Relaxed structures: Fe2Ni

Films of Fe2Ni with (0001) faces were cut to different thicknesses. Each has the bulk's composition, and bare surfaces. Indices refer to the conventional cell of the ordered crystal (P-3m1). On the cubic axes of the simpler crystal in which Fe and Ni aren't told apart, (0001) is of the type {111}. The in-plane lattice was held at the bulk's, and all atoms relaxed.

The (0001) surface of Fe2Ni (P-3m1), 4.9 Å film, spin-polarized, relaxed in PBE (VASP):
6
Lattice="4.0283 0 0 -2.0142 3.4886 0 0 0 17.1572" pbc="T T F"
Fe 0 2.326 6.736
Ni 0 0 7.378
Fe 2.014 1.163 8.078
Fe 0 2.326 9.079
Ni 0 0 9.779
Fe 2.014 1.163 10.421

The (0001) surface of Fe2Ni (P-3m1), 7.4 Å film, spin-polarized, relaxed in PBE (VASP):
9
Lattice="4.0283 0 0 -2.0142 3.4886 0 0 0 19.6183" pbc="T T F"
Fe 0 2.326 6.667
Ni 0 0 7.38
Fe 2.014 1.163 8.066
Fe 0 2.326 8.978
Ni 0 0 9.809
Fe 2.014 1.163 10.64
Fe 0 2.326 11.552
Ni 0 0 12.239
Fe 2.014 1.163 12.951

The (0001) surface of Fe2Ni (P-3m1), 9.8 Å film, spin-polarized, relaxed in PBE (VASP):
12
Lattice="4.0283 0 0 -2.0142 3.4886 0 0 0 22.0794" pbc="T T F"
Fe 0 2.326 6.646
Ni 0 0 7.395
Fe 2.014 1.163 8.092
Fe 0 2.326 8.965
Ni 0 0 9.837
Fe 2.014 1.163 10.614
Fe 0 2.326 11.466
Ni 0 0 12.242
Fe 2.014 1.163 13.114
Fe 0 2.326 13.987
Ni 0 0 14.684
Fe 2.014 1.163 15.433

The (0001) surface of Fe2Ni (P-3m1), 12.3 Å film, spin-polarized, relaxed in PBE (VASP):
15
Lattice="4.0283 0 0 -2.0142 3.4886 0 0 0 24.5406" pbc="T T F"
Fe 0 2.326 6.64
Ni 0 0 7.388
Fe 2.014 1.163 8.073
Fe 0 2.326 8.954
Ni 0 0 9.835
Fe 2.014 1.163 10.638
Fe 0 2.326 11.439
Ni 0 0 12.27
Fe 2.014 1.163 13.101
Fe 0 2.326 13.903
Ni 0 0 14.705
Fe 2.014 1.163 15.586
Fe 0 2.326 16.467
Ni 0 0 17.153
Fe 2.014 1.163 17.9
